Relaxed structures: GaAlAsSb

Films of GaAlAsSb with (11-20) faces were cut to different thicknesses. Each has the bulk's composition, and bare surfaces. Indices refer to the conventional cell of the ordered crystal (R3m). The in-plane lattice was held at the bulk's, and all atoms relaxed.

The (11-20) surface of GaAlAsSb (R3m), 4.2 Å film, relaxed in PBE (VASP):
8
Lattice="7.3348 0 0 -2.431 6.8981 0 0 0 15.1113" pbc="T T F"
Sb 3.857 2.457 6.086
As -1.016 5.892 6.389
Ga 3.433 0.106 7.287
Al 5.976 3.617 7.284
Al 7.191 0.168 7.827
Ga 2.217 3.555 7.825
As 0.2 2.443 8.722
Sb 2.641 5.906 9.025

The (11-20) surface of GaAlAsSb (R3m), 6.3 Å film, relaxed in PBE (VASP):
12
Lattice="7.3348 0 0 -2.431 6.8981 0 0 0 17.2227" pbc="T T F"
Sb 3.635 2.648 6.135
As -1.226 6.014 6.375
Ga 3.411 0.101 6.852
Al 6 3.624 6.998
As 0.175 2.436 8.611
Ga 2.611 3.226 8.611
Sb 2.657 5.915 8.611
Al -2.103 6.762 8.611
Al 6 3.624 10.224
Ga 3.411 0.101 10.371
As -1.226 6.014 10.848
Sb 3.635 2.648 11.088

The (11-20) surface of GaAlAsSb (R3m), 8.4 Å film, relaxed in PBE (VASP):
16
Lattice="7.3348 0 0 -2.431 6.8981 0 0 0 19.334" pbc="T T F"
Sb 3.653 2.635 6.027
As -1.233 6.023 6.427
Ga 3.376 0.161 6.961
Al 5.914 3.648 7.109
Ga 2.499 3.303 8.38
As 0.127 2.484 8.648
Al -2.189 6.836 8.573
Sb 2.585 5.952 8.712
Sb 3.801 2.503 10.622
As -1.089 5.933 10.686
Al -0.973 3.387 10.761
Ga 1.283 6.752 10.954
Al 7.13 0.199 12.225
Ga 2.161 3.61 12.373
As -0.018 2.574 12.907
Sb 2.437 6.084 13.307

The (11-20) surface of GaAlAsSb (R3m), 10.6 Å film, relaxed in PBE (VASP):
20
Lattice="7.3348 0 0 -2.431 6.8981 0 0 0 21.4454" pbc="T T F"
Sb 3.612 2.678 6.076
As -1.277 6.038 6.444
Ga 3.34 0.174 6.891
Al 5.898 3.664 7.123
Ga 2.497 3.313 8.463
Sb 2.579 5.964 8.581
Al -2.211 6.845 8.607
As 0.119 2.49 8.659
Sb 3.754 2.544 10.723
Al -1 3.421 10.723
As -1.14 5.967 10.723
Ga 1.223 6.787 10.723
As 0.119 2.49 12.787
Al -2.211 6.845 12.839
Sb 2.579 5.964 12.864
Ga 2.497 3.313 12.982
Al 5.898 3.664 14.323
Ga 3.34 0.174 14.554
As -1.277 6.038 15.002
Sb 3.612 2.678 15.37
